LaYRuPd (F-43m)

LaYRuPd was derived from LaYIrPd (F-43m) by replacing Ir by Ru.

Method
Structure relaxed by r2SCAN in our DFT code. Relaxed separately: PBEsol (our DFT code) and the machine-learned potential PET-OMat-S.

Computing times, on virtual CPUs of a shared AMD EPYC server
Method | k-points | One run
r2SCAN (our DFT code) | 10×10×10 | 29 s on 1 CPU
PBEsol (our DFT code) | 10×10×10 | 20 s on 1 CPU
OFR2 (VASP) | 10×10×10 | not given
SCAN (VASP) | 10×10×10 | not given
HSE06 (our DFT code) | 8×8×8 | 45 s on 4 CPUs
PET-OMat-S | n/a | under 1 s on 1 CPU
PBEsol+DMFT (w2dynamics) | 14×14×14 | not given
One run is the wall time to compute the 4-atom cell from scratch, at fixed geometry with those k-points, plus any analysis of its bands, orbitals and charges, which differs between methods. DMFT's k-points and times are for primitive cells, which can have fewer atoms, and one run covers its bands and all the iterations of its loop.

The plasma energy is the unscreened one, from the bands' slopes on the Fermi surface, which was sampled on a fine grid of its own, and not on the k-mesh. It is not the plasmon's energy, which is shifted by transitions between bands. Among metals that have been measured, Drude fits to optical data mostly come within 10% of such values for simple and noble metals. They are up to about 40% lower for transition metals and their compounds, and lower still for strongly correlated ones. The resistivity is only the part that phonons cause in a perfect, ordered crystal, by the Boltzmann equation with harmonic phonons and no thermal expansion. In tests, half of 74 compounds measured 1.1 to 2 times r2SCAN's value, or 1.2 to 2.1 times PBEsol's, in part from their defects. A quarter measured more, carbides often several times as much, and a few about a third less than was computed.

Structure
The crystal is cubic (F-43m). Its primitive cell in fractional coordinates:
a, b, c = 4.988, 4.988, 4.988 Å; α, β, γ = 60°, 60°, 60°
Y 0.5 0.5 0.5
Pd 0.25 0.25 0.25
La 0 0 0
Ru 0.75 0.75 0.75

Properties
Formation energy (eV/atom): r2SCAN gives −0.512, PBEsol gives −0.448, PET-OMat-S gives −0.489
Volume per atom (Å³): r2SCAN gives 21.93, PBEsol gives 21.15, PET-OMat-S gives 22.22
Resistivity from phonons at 300 K (mean over directions), in μΩ cm: r2SCAN gives 26.3, PBEsol gives 31.4
Drude plasma energy (mean over directions), in eV: r2SCAN gives 3.59, PBEsol gives 3.44

It has no band gap in r2SCAN. It has none in HSE06 either. Dynamical mean-field theory (PBEsol+DMFT in w2dynamics; U = 5.1 eV and J = 0.7 eV on Pd d; U = 4.7 eV and J = 0.62 eV on Ru d; no 4f states) describes the paramagnet at 600 K. Such results depend on U and J. The paramagnet is a Fermi liquid. It has a mass enhancement of 1.1 and no large unscreened d moment.

Stability
At 0 K, r2SCAN finds no imaginary vibration in a supercell of 32 atoms.